Relaxed structures: Hf4CrN3

The amount of C in Hf4CrN3 was varied, by putting it in place of one N atom (site 2 of 2) in cells of 48 and 16 atoms. In each cell the atoms and the lattice relaxed.

C substituting for N (site 2 of 2) in Hf4CrN3 (P63/mmc), 5.56% C, spin-polarized, relaxed in PBEsol:
{"group": "P-31m", "cell": {"a": 5.466, "c": 24.365}, "sites": [["C", "1b", 0, 0, 0.5], ["Cr", "6k", 0, 0.3359, 0.2497], ["Hf", "2e", 0, 0, 0.162], ["Hf", "2e", 0, 0, 0.3367], ["Hf", "4h", "1/3", "2/3", 0.1615], ["Hf", "4h", "1/3", "2/3", 0.3378], ["Hf", "6k", 0, 0.3306, 0.4454], ["Hf", "6k", 0, 0.333, 0.0544], ["N", "1a", 0, 0, 0], ["N", "2c", "1/3", "2/3", 0], ["N", "2d", "1/3", "2/3", 0.5], ["N", "6k", 0, 0.332, 0.6077], ["N", "6k", 0, 0.3331, 0.893]]}

C substituting for N (site 2 of 2) in Hf4CrN3 (P63/mmc), 16.7% C, spin-polarized, relaxed in PBEsol:
16
Lattice="3.1628 0 0 -1.5814 2.739 0 0 0 24.3593" pbc="T T T"
N 0 0 0
Hf 0 1.826 1.322
N 1.581 0.913 2.602
Hf 0 0 3.937
Cr 0 1.826 6.074
Hf 0 0 8.19
N 1.581 0.913 9.522
Hf 0 1.826 10.856
C 0 0 12.18
Hf 1.581 0.913 13.503
N 0 1.826 14.838
Hf 0 0 16.169
Cr 1.581 0.913 18.285
Hf 0 0 20.422
N 0 1.826 21.757
Hf 1.581 0.913 23.038
